Relaxed structures: Ru

One point defect at a time was put into pure Ru: Ru interstitial; B interstitial. The perfect cell has 36 atoms. Its lattice was held, and the atoms relaxed.

A neutral Ru interstitial in Ru (Fm-3m), 36-atom cell, relaxed in r2SCAN:
{"group": "Immm", "cell": {"a": 7.569, "b": 11.353, "c": 11.353}, "sites": [["Ru", "2b", 0, 0.5, 0.5], ["Ru", "4f", 0.238, 0, 0.5], ["Ru", "4g", 0, 0.3319, 0], ["Ru", "4h", 0, 0.1676, 0.5], ["Ru", "4i", 0, 0, 0.0982], ["Ru", "4i", 0, 0, 0.3348], ["Ru", "4j", 0, 0.5, 0.1518], ["Ru", "8l", 0, 0.1906, 0.1755], ["Ru", "8l", 0, 0.3316, 0.341], ["Ru", "8m", 0.2128, 0.5, 0.3242], ["Ru", "8n", 0.2419, 0.1623, 0], ["Ru", "16o", 0.2498, 0.3336, 0.1652]]}

A neutral Ru interstitial in Ru (Fm-3m), 36-atom cell, relaxed in PBEsol:
{"group": "Immm", "cell": {"a": 7.536, "b": 11.304, "c": 11.304}, "sites": [["Ru", "2b", 0, 0.5, 0.5], ["Ru", "4f", 0.2389, 0, 0.5], ["Ru", "4g", 0, 0.3322, 0], ["Ru", "4h", 0, 0.1677, 0.5], ["Ru", "4i", 0, 0, 0.098], ["Ru", "4i", 0, 0, 0.3345], ["Ru", "4j", 0, 0.5, 0.1524], ["Ru", "8l", 0, 0.1904, 0.1755], ["Ru", "8l", 0, 0.3317, 0.3409], ["Ru", "8m", 0.2132, 0.5, 0.3242], ["Ru", "8n", 0.2416, 0.162, 0], ["Ru", "16o", 0.25, 0.3337, 0.1652]]}

A neutral B interstitial in Ru (Fm-3m), 36-atom cell, relaxed in r2SCAN:
{"group": "I4/mmm", "cell": {"a": 11.353, "c": 7.569}, "sites": [["B", "2b", 0, 0, 0.5], ["Ru", "4c", 0, 0.5, 0], ["Ru", "4e", 0, 0, 0.2318], ["Ru", "8i", 0, 0.1665, 0], ["Ru", "8j", 0, 0.1798, 0.5], ["Ru", "16l", 0.1664, 0.3329, 0], ["Ru", "16m", 0.1679, 0.1679, 0.2482], ["Ru", "16n", 0, 0.334, 0.2491]]}

A neutral B interstitial in Ru (Fm-3m), 36-atom cell, relaxed in PBEsol:
{"group": "I4/mmm", "cell": {"a": 11.304, "c": 7.536}, "sites": [["B", "2b", 0, 0, 0.5], ["Ru", "4c", 0, 0.5, 0], ["Ru", "4e", 0, 0, 0.2318], ["Ru", "8i", 0, 0.1668, 0], ["Ru", "8j", 0, 0.1797, 0.5], ["Ru", "16l", 0.1663, 0.3328, 0], ["Ru", "16m", 0.1678, 0.1678, 0.2485], ["Ru", "16n", 0, 0.334, 0.2491]]}
